Relaxed structures: MgSiO3

In MgSiO3, one Mg atom in 14 was replaced by Sn or Au. All runs used one cell of 70 atoms, in which the atoms and the lattice relaxed.

Sn substituting for Mg in MgSiO3 (R-3), 1 in 14, relaxed in LDA:
{"group": "R3", "cell": {"a": 12.518, "c": 13.592}, "sites": [["Mg", "3a", 0, 0, 0.3582], ["Mg", "9b", 0.0487, 0.2376, 0.0266], ["Mg", "9b", 0.0501, 0.2398, 0.3055], ["Mg", "9b", 0.1424, 0.7174, 0.639], ["Mg", "9b", 0.1434, 0.7139, 0.3613], ["O", "9b", 0.0069, 0.6547, 0.905], ["O", "9b", 0.0156, 0.335, 0.4267], ["O", "9b", 0.0311, 0.9041, 0.2392], ["O", "9b", 0.0325, 0.5534, 0.427], ["O", "9b", 0.0465, 0.5878, 0.7582], ["O", "9b", 0.0585, 0.8737, 0.572], ["O", "9b", 0.062, 0.9196, 0.9112], ["O", "9b", 0.0636, 0.5717, 0.0877], ["O", "9b", 0.1219, 0.3801, 0.5749], ["O", "9b", 0.1317, 0.0342, 0.7693], ["O", "9b", 0.1411, 0.0626, 0.093], ["O", "9b", 0.1451, 0.368, 0.907], ["O", "9b", 0.1582, 0.0497, 0.4287], ["O", "9b", 0.1612, 0.4008, 0.2403], ["Si", "3a", 0, 0, 0.1573], ["Si", "3a", 0, 0, 0.8475], ["Si", "9b", 0.0472, 0.2423, 0.5064], ["Si", "9b", 0.0493, 0.2392, 0.8277], ["Si", "9b", 0.1376, 0.7124, 0.1557], ["Si", "9b", 0.1454, 0.7154, 0.8416], ["Sn", "3a", 0, 0, 0.6254]]}

Au substituting for Mg in MgSiO3 (R-3), 1 in 14, spin-polarized, relaxed in LDA:
{"group": "R3", "cell": {"a": 12.476, "c": 13.564}, "sites": [["Au", "3a", 0, 0, 0.6349], ["Mg", "3a", 0, 0, 0.359], ["Mg", "9b", 0.0482, 0.2376, 0.0268], ["Mg", "9b", 0.0495, 0.2393, 0.3059], ["Mg", "9b", 0.1424, 0.7165, 0.64], ["Mg", "9b", 0.1459, 0.7139, 0.359], ["O", "9b", 0.0038, 0.6531, 0.9053], ["O", "9b", 0.0162, 0.3356, 0.4264], ["O", "9b", 0.031, 0.9035, 0.2396], ["O", "9b", 0.0335, 0.5543, 0.4269], ["O", "9b", 0.0466, 0.5879, 0.7583], ["O", "9b", 0.0549, 0.8809, 0.5706], ["O", "9b", 0.0626, 0.5716, 0.0893], ["O", "9b", 0.0629, 0.9206, 0.9116], ["O", "9b", 0.1229, 0.3787, 0.5747], ["O", "9b", 0.1314, 0.0345, 0.7693], ["O", "9b", 0.1414, 0.0628, 0.0932], ["O", "9b", 0.1452, 0.3673, 0.9072], ["O", "9b", 0.1597, 0.0498, 0.4262], ["O", "9b", 0.1598, 0.3987, 0.2389], ["Si", "3a", 0, 0, 0.1577], ["Si", "3a", 0, 0, 0.848], ["Si", "9b", 0.0463, 0.2403, 0.5062], ["Si", "9b", 0.0492, 0.2396, 0.8275], ["Si", "9b", 0.1397, 0.7133, 0.1552], ["Si", "9b", 0.1439, 0.7147, 0.8418]]}
